Relaxed structures: CuAlCl4

One point defect at a time was put into CuAlCl4: Cu vacancy; Cu interstitial. The perfect cell has 24 atoms. Its lattice was held, and the atoms relaxed.

CuAlCl4 (P-42c), relaxed in r2SCAN (VASP):
{"group": "P-42c", "cell": {"a": 5.404, "c": 10.023}, "sites": [["Al", "2d", 0, 0.5, 0.25], ["Cl", "8n", 0.2345, 0.2713, 0.1279], ["Cu", "2e", 0, 0, 0]]}

A neutral Cu vacancy in CuAlCl4 (P-42c), 24-atom cell, spin-polarized, relaxed in r2SCAN (VASP):
{"group": "I-4", "cell": {"a": 7.643, "c": 20.046}, "sites": [["Al", "8g", 0.2405, 0.7446, 0.1243], ["Cl", "8g", 0.0131, 0.7455, 0.0671], ["Cl", "8g", 0.017, 0.2516, 0.3104], ["Cl", "8g", 0.02, 0.7518, 0.5661], ["Cl", "8g", 0.0259, 0.2593, 0.8114], ["Cu", "2b", 0, 0, 0.5], ["Cu", "4e", 0, 0, 0.2461]]}

A neutral Cu vacancy in CuAlCl4 (P-42c), 24-atom cell, spin-polarized, relaxed in PBEsol (VASP):
{"group": "I-4", "cell": {"a": 7.637, "c": 19.752}, "sites": [["Al", "8g", 0.2397, 0.7426, 0.1246], ["Cl", "8g", 0.012, 0.7431, 0.0663], ["Cl", "8g", 0.0147, 0.2515, 0.3089], ["Cl", "8g", 0.0191, 0.7538, 0.5658], ["Cl", "8g", 0.0257, 0.2585, 0.8108], ["Cu", "2b", 0, 0, 0.5], ["Cu", "4e", 0, 0, 0.2459]]}

A neutral Cu interstitial in CuAlCl4 (P-42c), 24-atom cell, spin-polarized, relaxed in r2SCAN (VASP):
25
Lattice="0 7.6427 0 0 0 -7.6427 -10.0232 -3.8214 3.8214" pbc="T T T"
Cl -3.842 -0.251 -5.766
Cl -3.76 3.87 -5.763
Al -2.598 5.664 -5.782
Cl -1.278 5.74 -4.083
Cl -1.477 1.521 -3.993
Cl -6.273 1.904 -3.919
Cu -9.889 3.843 -3.756
Cu -5.06 3.9 -3.828
Cl -6.354 -1.85 -3.66
Cu -0.822 3.602 -3.521
Al -2.377 2.101 -2.03
Al -7.557 -1.925 -1.868
Cl -3.617 0.245 -1.939
Cl -8.636 3.84 -1.863
Cl -8.881 -0.257 -1.794
Cl -3.963 3.625 -1.844
Cu -0.695 3.697 -1.111
Cu -4.993 0.019 -0.168
Cl -6.283 -1.927 -0.137
Cl -1.374 1.739 0.048
Cl -1.33 5.681 0.072
Cl -6.286 1.93 0.153
Al -7.451 1.865 1.945
Cl -8.818 3.535 1.88
Cl -8.5 -0.021 1.987

A neutral Cu interstitial in CuAlCl4 (P-42c), 24-atom cell, spin-polarized, relaxed in PBEsol (VASP):
25
Lattice="0 7.6373 0 0 0 -7.6373 -9.8761 -3.8187 3.8187" pbc="T T T"
Cl -3.783 -0.234 -5.774
Cl -3.741 3.869 -5.763
Al -2.551 5.654 -5.767
Cl -1.464 1.519 -4.015
Cl -1.249 5.696 -4.046
Cl -6.165 1.911 -3.906
Cu -5.008 3.911 -3.846
Cl -6.281 -1.842 -3.68
Cu -9.765 3.804 -3.739
Cu -0.706 3.56 -3.533
Al -2.34 2.133 -2.047
Al -7.457 -1.934 -1.865
Cl -3.579 0.274 -1.921
Cl -3.929 3.666 -1.875
Cl -8.519 3.81 -1.861
Cl -8.798 -0.267 -1.727
Cu -0.69 3.703 -1.102
Cl -6.162 -1.915 -0.142
Cu -4.921 0.023 -0.15
Cl -1.309 1.747 0.046
Cl -6.177 1.93 0.141
Cl -1.286 5.664 0.061
Al -7.339 1.871 1.944
Cl -8.716 3.537 1.893
Cl -8.382 -0.034 1.973
